Computed properties of SnGe5C6 (Cm)

SnGe5C6 was built from SnSi5C6 (Cm; itself made from SiC by substitution) by replacing Si by Ge.

Method
VASP relaxed the cell in r2SCAN, with PBE PAW potentials (C, Ge_d, Sn_d), a 520 eV cutoff, Gaussian smearing of 0.02 eV. That geometry also served for the hybrid HSE06 (VASP). A copy was also relaxed with PBEsol (GPAW).

Computing times, on virtual CPUs of a shared Intel Xeon server
Method | k-points | One run
r2SCAN (VASP) | 8×5×8 | not given
r2SCAN (GPAW) | 8×5×8 | 8.8 min on 8 CPUs
PBEsol (GPAW) | 8×5×8 | 3.7 min on 6 CPUs
SCAN (VASP) | 8×5×8 | not given
HSE06 (VASP) | 5×3×5 | not given
One run is the wall time to compute the 12-atom cell from scratch, at fixed geometry with those k-points, plus any analysis of its bands, orbitals and charges, which differs between methods.

The formation energy's elemental references include diamond-cubic C.

Properties
Method | Band gap (eV) | Formation energy (eV/atom) | Volume per atom (Å³) | Harmonic-mean electron mass (m_e)
r2SCAN | 1.66 | 0.420 | 12.61 | 0.321
HSE06 | 2.17 | n/a | n/a | n/a
PBEsol | 1.30 | 0.473 | 12.63 | n/a

In r2SCAN the gap is indirect; the valence edge is mainly C p. The tight-binding model GFN1-xTB disagrees on the harmonic-mean electron mass, giving 0.428 m_e.

Stability
At 0 K, the machine-learned potential PET-OMAD-S finds no imaginary vibration in a supercell of 24 atoms. In r2SCAN it is unstable against its elements.

Structure
data_SnGe5C6
_symmetry_space_group_name_H-M 'Cm'
_symmetry_Int_Tables_number 8
_cell_length_a 17.102
_cell_length_b 3.289
_cell_length_c 5.706
_cell_angle_alpha 90
_cell_angle_beta 109.42
_cell_angle_gamma 90
loop_
_atom_site_label
_atom_site_fract_x
_atom_site_fract_y
_atom_site_fract_z
C1 0.0029 0 0.9859
C2 0.5057 0 0.5238
C3 0.6656 0 0.3342
C4 0.1674 0 0.8321
C5 0.3338 0 0.6668
C6 0.8252 0 0.1589
Ge1 0.6265 0 0.6298
Ge2 0.1261 0 0.1228
Ge3 0.289 0 0.9539
Ge4 0.7899 0 0.4585
Ge5 0.4597 0 0.7914
Sn1 0.9582 0 0.2919